Relaxed structures: InGaAlAs3

Biaxial strain was applied to InGaAlAs3 in the (0001) plane. Positive strain is tensile. Indices refer to the conventional cell of the ordered crystal (P3m1). The atoms and the rest of the lattice relaxed, so that the only stress is the imposed one.

InGaAlAs3 (P3m1), -1.5% biaxial strain in the (0001) plane, relaxed in PBE (GPAW):
{"group": "P3m1", "cell": {"a": 4.092, "c": 20.699}, "sites": [["Al", "1a", 0, 0, 0.8336], ["Al", "1b", "1/3", "2/3", 0.9934], ["As", "1a", 0, 0, 0.0324], ["As", "1a", 0, 0, 0.3726], ["As", "1a", 0, 0, 0.7131], ["As", "1b", "1/3", "2/3", 0.212], ["As", "1b", "1/3", "2/3", 0.5523], ["As", "1b", "1/3", "2/3", 0.8729], ["Ga", "1b", "1/3", "2/3", 0.3325], ["Ga", "1b", "1/3", "2/3", 0.6727], ["In", "1a", 0, 0, 0.1612], ["In", "1a", 0, 0, 0.5014]]}

InGaAlAs3 (P3m1), -3% biaxial strain in the (0001) plane, relaxed in PBE (GPAW):
{"group": "P3m1", "cell": {"a": 4.029, "c": 20.851}, "sites": [["Al", "1a", 0, 0, 0.833], ["Al", "1b", "1/3", "2/3", 0.9929], ["As", "1a", 0, 0, 0.0329], ["As", "1a", 0, 0, 0.3731], ["As", "1a", 0, 0, 0.7136], ["As", "1b", "1/3", "2/3", 0.2128], ["As", "1b", "1/3", "2/3", 0.5531], ["As", "1b", "1/3", "2/3", 0.8734], ["Ga", "1b", "1/3", "2/3", 0.3321], ["Ga", "1b", "1/3", "2/3", 0.6723], ["In", "1a", 0, 0, 0.1603], ["In", "1a", 0, 0, 0.5007]]}

InGaAlAs3 (P3m1), -4.5% biaxial strain in the (0001) plane, relaxed in PBE (GPAW):
{"group": "P3m1", "cell": {"a": 3.967, "c": 21.014}, "sites": [["Al", "1a", 0, 0, 0.8325], ["Al", "1b", "1/3", "2/3", 0.9923], ["As", "1a", 0, 0, 0.0334], ["As", "1a", 0, 0, 0.3736], ["As", "1a", 0, 0, 0.7142], ["As", "1b", "1/3", "2/3", 0.2135], ["As", "1b", "1/3", "2/3", 0.5539], ["As", "1b", "1/3", "2/3", 0.874], ["Ga", "1b", "1/3", "2/3", 0.3315], ["Ga", "1b", "1/3", "2/3", 0.6718], ["In", "1a", 0, 0, 0.1595], ["In", "1a", 0, 0, 0.4998]]}

InGaAlAs3 (P3m1), -4.5% biaxial strain in the (0001) plane, other dimensions held, relaxed in PBE (GPAW):
{"group": "P3m1", "cell": {"a": 3.967, "c": 20.558}, "sites": [["Al", "1a", 0, 0, 0.833], ["Al", "1b", "1/3", "2/3", 0.9928], ["As", "1a", 0, 0, 0.0329], ["As", "1a", 0, 0, 0.3732], ["As", "1a", 0, 0, 0.7138], ["As", "1b", "1/3", "2/3", 0.2131], ["As", "1b", "1/3", "2/3", 0.5534], ["As", "1b", "1/3", "2/3", 0.8736], ["Ga", "1b", "1/3", "2/3", 0.332], ["Ga", "1b", "1/3", "2/3", 0.6722], ["In", "1a", 0, 0, 0.1599], ["In", "1a", 0, 0, 0.5002]]}
